Relaxed structures: Hf3ZrO8

One point defect at a time was put into Hf3ZrO8: O vacancy (next to 1 Hf and 1 Zr); Zr vacancy. The perfect cell has 48 atoms. Its lattice was held, and the atoms relaxed.

Hf3ZrO8 (P-42m), relaxed in r2SCAN:
{"group": "P-42m", "cell": {"a": 5.067, "c": 5.21}, "sites": [["Hf", "1d", 0.5, 0.5, 0], ["Hf", "2f", 0, 0.5, 0.5], ["O", "4n", 0.2488, 0.2488, 0.3044], ["O", "4n", 0.2518, 0.2518, 0.8029], ["Zr", "1a", 0, 0, 0]]}

Hf3ZrO8 (P-42m), relaxed in r2SCAN+rVV10:
{"group": "P-42m", "cell": {"a": 5.056, "c": 5.183}, "sites": [["Hf", "1d", 0.5, 0.5, 0], ["Hf", "2f", 0, 0.5, 0.5], ["O", "4n", 0.2487, 0.2487, 0.3019], ["O", "4n", 0.2519, 0.2519, 0.8004], ["Zr", "1a", 0, 0, 0]]}

A neutral O vacancy (next to 1 Hf and 1 Zr) in Hf3ZrO8 (P-42m), 48-atom cell, relaxed in r2SCAN:
47
Lattice="5.067 5.067 5.2095 -5.067 5.067 -5.2095 -5.067 -5.067 5.2095" pbc="T T T"
O -3.815 3.825 -3.609
Hf -2.516 5.068 -2.58
O -6.293 3.809 -1.585
O -1.274 1.283 -1.061
O -6.354 1.287 -1.004
O -3.749 3.816 -1.023
O -1.278 6.345 -0.976
Hf -2.57 2.483 0.01
Zr -5.028 5.099 0.006
Zr -0.011 5.078 0.028
Zr -0.032 10.095 0.006
Hf -7.575 2.508 0.056
O -3.909 1.317 1.028
O -1.266 3.692 1.009
O -3.673 6.322 1.025
O -1.255 8.74 1.025
O -3.806 -1.262 1.495
O -1.349 1.177 1.548
O -3.825 3.815 1.6
O -6.49 1.423 1.654
O 1.247 3.82 1.692
O -1.089 6.156 1.653
Hf -0.057 2.489 2.538
Hf -5.068 2.516 2.629
Hf -2.52 5.073 2.601
Hf -0.006 7.587 2.601
Hf -5.018 -2.516 2.652
Hf -2.551 -0.049 2.652
O -6.278 -1.23 3.617
O -3.837 1.211 3.617
O 1.281 1.35 3.624
O -1.209 3.816 3.631
O -3.809 6.293 3.624
O 1.251 6.276 3.631
O -1.283 1.274 4.148
O -3.765 -1.302 4.188
O -3.816 3.749 4.186
Hf 2.445 2.622 5.108
Zr 0.063 5.004 5.133
Hf -2.483 2.57 5.22
O -3.906 -3.756 6.213
O -1.311 -1.161 6.213
O -3.692 1.266 6.219
O -1.317 3.909 6.238
O -1.177 1.349 6.757
Hf -2.489 0.057 7.748
O -1.35 -1.281 8.833

A neutral O vacancy (next to 1 Hf and 1 Zr) in Hf3ZrO8 (P-42m), 48-atom cell, relaxed in PBE:
47
Lattice="5.1033 5.1033 5.2691 -5.1033 5.1033 -5.2691 -5.1033 -5.1033 5.2691" pbc="T T T"
O -3.839 3.845 -3.63
Hf -2.531 5.1 -2.605
O -6.329 3.838 -1.618
O -1.284 1.283 -1.054
O -6.4 1.297 -1
O -3.766 3.854 -1.011
O -1.282 6.385 -0.971
Hf -2.587 2.496 0.018
Zr -5.061 5.139 0.005
Zr -0.008 5.112 0.024
Zr -0.035 10.165 0.005
Hf -7.629 2.526 0.071
O -3.961 1.333 1.017
O -1.264 3.72 1.002
O -3.705 6.369 1.021
O -1.265 8.808 1.021
O -3.833 -1.27 1.514
O -1.375 1.196 1.584
O -3.845 3.839 1.639
O -6.556 1.453 1.694
O 1.263 3.84 1.719
O -1.096 6.2 1.679
Hf -0.053 2.509 2.568
Hf -2.533 5.109 2.63
Hf -0.006 7.637 2.63
Hf -5.044 -2.538 2.683
Hf -2.566 -0.059 2.683
Hf -5.1 2.531 2.664
O -6.313 -1.239 3.639
O -3.864 1.21 3.639
O 1.297 1.364 3.653
O -1.218 3.845 3.659
O -3.838 6.329 3.651
O 1.258 6.321 3.659
O -3.788 -1.315 4.247
O -1.283 1.284 4.215
O -3.854 3.766 4.258
Hf 2.464 2.639 5.16
Zr 0.06 5.043 5.186
Hf -2.496 2.587 5.287
O -3.948 -3.785 6.268
O -1.318 -1.155 6.268
O -3.72 1.264 6.271
O -1.333 3.961 6.286
O -1.196 1.375 6.853
Hf -2.509 0.053 7.837
O -1.364 -1.297 8.922

A neutral O vacancy (next to 1 Hf and 1 Zr) in Hf3ZrO8 (P-42m), 48-atom cell, relaxed in r2SCAN+rVV10:
47
Lattice="5.0558 5.0558 5.1833 -5.0558 5.0558 -5.1833 -5.0558 -5.0558 5.1833" pbc="T T T"
O -3.808 3.817 -3.608
Hf -2.512 5.059 -2.572
O -6.288 3.798 -1.564
O -1.27 1.28 -1.068
O -6.339 1.283 -1.009
O -3.75 3.8 -1.035
O -1.276 6.332 -0.985
Hf -7.561 2.505 0.047
Hf -2.561 2.482 0.007
Zr -5.018 5.085 0.007
Zr -0.012 5.068 0.029
Zr -0.029 10.074 0.007
O -3.887 1.31 1.038
O -1.267 3.688 1.018
O -3.67 6.311 1.033
O -1.255 8.726 1.033
O -3.798 -1.258 1.48
O -1.338 1.177 1.528
O -6.461 1.405 1.627
O -3.817 3.808 1.575
O -1.094 6.15 1.633
O 1.245 3.811 1.673
Hf -0.056 2.483 2.53
Hf -5.014 -2.509 2.635
Hf -2.546 -0.042 2.635
Hf -5.059 2.512 2.611
Hf -2.516 5.062 2.589
Hf -0.007 7.572 2.589
O -6.275 -1.232 3.613
O -3.824 1.219 3.613
O 1.278 1.343 3.617
O -1.203 3.81 3.624
O -3.798 6.288 3.619
O 1.246 6.259 3.624
O -1.28 1.27 4.115
O -3.8 3.75 4.149
O -3.763 -1.293 4.156
Hf 2.439 2.617 5.086
Zr 0.064 4.992 5.11
Hf -2.482 2.561 5.19
O -3.887 -3.752 6.195
O -1.304 -1.169 6.195
O -3.688 1.267 6.201
O -1.31 3.887 6.221
O -1.177 1.338 6.711
Hf -2.483 0.056 7.713
O -1.343 -1.278 8.8

A neutral Zr vacancy in Hf3ZrO8 (P-42m), 48-atom cell, relaxed in r2SCAN:
47
Lattice="5.067 5.067 5.2095 -5.067 5.067 -5.2095 -5.067 -5.067 5.2095" pbc="T T T"
O -3.758 3.741 -3.712
Hf -2.491 4.816 -2.529
O -4.093 5.968 -1.928
O -6.102 3.767 -1.468
O -6.169 1.234 -1.229
O -1.427 6.247 -1.162
O -3.601 3.641 -1.008
Hf -7.353 2.54 -0.206
Hf -2.416 2.265 -0.021
Hf -2.423 7.68 0.019
O -3.464 6.078 0.863
O -4.139 1.581 0.963
O -6.204 3.734 1.062
O -1.52 3.819 1.062
O 1.135 2.59 1.181
O -6.698 1.139 1.373
O -0.942 6.276 1.417
O -1.418 8.701 1.367
O -3.912 -1.05 1.634
O -1.509 1.307 1.577
O 1.029 3.963 1.707
Hf -2.348 5.258 2.525
Hf -5.398 2.339 2.565
Hf 0.172 7.54 2.577
Hf -2.42 -0.122 2.69
Hf -0.255 2.468 2.734
O -3.982 3.92 2.674
O 3.413 3.599 3.58
O -6.034 -1.226 3.708
O -3.955 1.387 3.694
O -1.461 3.834 3.74
O 1.345 6.011 3.7
O -6.309 -3.721 3.837
O -4.043 4.031 4.148
O -1.397 1.279 4.152
O -3.434 -0.974 4.356
O 0.9 3.302 4.407
Zr 0.047 0.07 5.039
Hf -2.746 2.693 5.093
Zr -5.041 0.014 5.157
Zr -0.011 4.952 5.227
O -3.518 1.232 6.314
O -1.315 3.644 6.34
O -0.858 1.112 6.616
Hf -2.245 0.119 7.708
Hf 0.016 2.494 7.76
O 1.589 1.645 8.685

A neutral Zr vacancy in Hf3ZrO8 (P-42m), 48-atom cell, relaxed in PBE:
47
Lattice="5.1033 5.1033 5.2691 -5.1033 5.1033 -5.2691 -5.1033 -5.1033 5.2691" pbc="T T T"
O -3.781 3.751 -3.735
Hf -2.514 4.853 -2.555
O -4.122 6.013 -1.945
O -6.142 3.79 -1.486
O -6.224 1.232 -1.228
O -1.429 6.307 -1.166
O -3.623 3.679 -1.004
Hf -7.402 2.56 -0.202
Hf -2.451 2.284 -0.008
Hf -2.447 7.738 0.007
O -3.475 6.114 0.856
O -4.18 1.586 0.96
O -6.235 3.761 1.063
O -1.537 3.843 1.058
O 1.153 2.603 1.205
O -6.753 1.152 1.404
O -0.925 6.301 1.447
O -1.446 8.748 1.385
O -1.531 1.314 1.608
O -3.954 -1.047 1.658
O 1.027 3.992 1.719
Hf -2.36 5.297 2.549
Hf -5.438 2.356 2.596
Hf 0.173 7.584 2.617
Hf -2.44 -0.136 2.723
O -4.006 3.945 2.724
Hf -0.258 2.48 2.761
O 3.436 3.633 3.609
O -6.067 -1.203 3.73
O -3.983 1.385 3.725
O 1.342 6.065 3.721
O -1.471 3.855 3.769
O -6.373 -3.721 3.881
O -1.4 1.287 4.207
O -4.072 4.048 4.208
O -3.461 -0.989 4.407
O 0.911 3.342 4.457
Zr 0.05 0.076 5.097
Hf -2.761 2.708 5.149
Zr -5.071 0.022 5.208
Zr -0.018 4.981 5.29
O -3.528 1.227 6.363
O -1.327 3.675 6.395
O -0.843 1.116 6.706
Hf -2.261 0.133 7.797
Hf 0.017 2.523 7.857
O 1.601 1.658 8.773

A neutral Zr vacancy in Hf3ZrO8 (P-42m), 48-atom cell, relaxed in r2SCAN+rVV10:
47
Lattice="5.0558 5.0558 5.1833 -5.0558 5.0558 -5.1833 -5.0558 -5.0558 5.1833" pbc="T T T"
O -3.752 3.745 -3.707
Hf -2.482 4.803 -2.516
O -4.084 5.954 -1.922
O -6.094 3.763 -1.46
O -6.144 1.238 -1.233
O -1.428 6.221 -1.16
O -3.6 3.627 -1.008
Hf -7.336 2.534 -0.206
Hf -2.397 2.255 -0.034
Hf -2.415 7.664 0.033
O -3.472 6.07 0.872
O -4.118 1.573 0.969
O -6.189 3.729 1.063
O -1.513 3.813 1.068
O 1.129 2.585 1.17
O -6.679 1.138 1.358
O -0.958 6.279 1.396
O -1.395 8.699 1.356
O -3.89 -1.064 1.618
O -1.492 1.302 1.553
O 1.032 3.957 1.701
Hf -2.344 5.247 2.516
Hf -5.386 2.335 2.554
Hf 0.17 7.533 2.557
Hf -2.416 -0.11 2.672
Hf -0.257 2.468 2.721
O -3.978 3.916 2.654
O 3.404 3.584 3.57
O -6.031 -1.249 3.706
O -3.945 1.386 3.68
O -1.46 3.832 3.734
O 1.351 5.993 3.694
O -1.4 1.279 4.122
O -4.046 4.026 4.13
O -3.428 -0.968 4.331
O 0.896 3.288 4.381
Zr 0.045 0.07 5.009
Zr -5.033 0.011 5.135
Hf -2.742 2.691 5.07
Zr -0.005 4.945 5.198
O -3.523 1.234 6.293
O -1.308 3.64 6.32
O -0.876 1.12 6.565
Hf -2.24 0.111 7.668
Hf 0.018 2.478 7.716
O 1.582 1.633 8.658
O -1.219 1.316 9.003
